Relaxed structures: Fe2Pt2PdNi

In Fe2Pt2PdNi, every Pt atom was replaced by Mn or Co. Each began in the structure of Fe2Pt2PdNi, and the atoms and the lattice relaxed within its symmetry.

Fe2Mn2PdNi (Cm), held on the lattice of Fe2Pt2PdNi, spin-polarized, relaxed in LDA (Quantum ESPRESSO) (doubtful):
{"group": "Cm", "cell": {"a": 8.147, "b": 3.762, "c": 5.213, "beta": 106.32}, "sites": [["Fe", "2a", 0.1715, 0.5, 0.3347], ["Fe", "2a", 0.4923, 0.5, 0.0061], ["Mn", "2a", 0.0083, 0, 0.4968], ["Mn", "2a", 0.3291, 0, 0.1765], ["Ni", "2a", 0.3341, 0, 0.6561], ["Pd", "2a", 0.1647, 0.5, 0.8298]]}
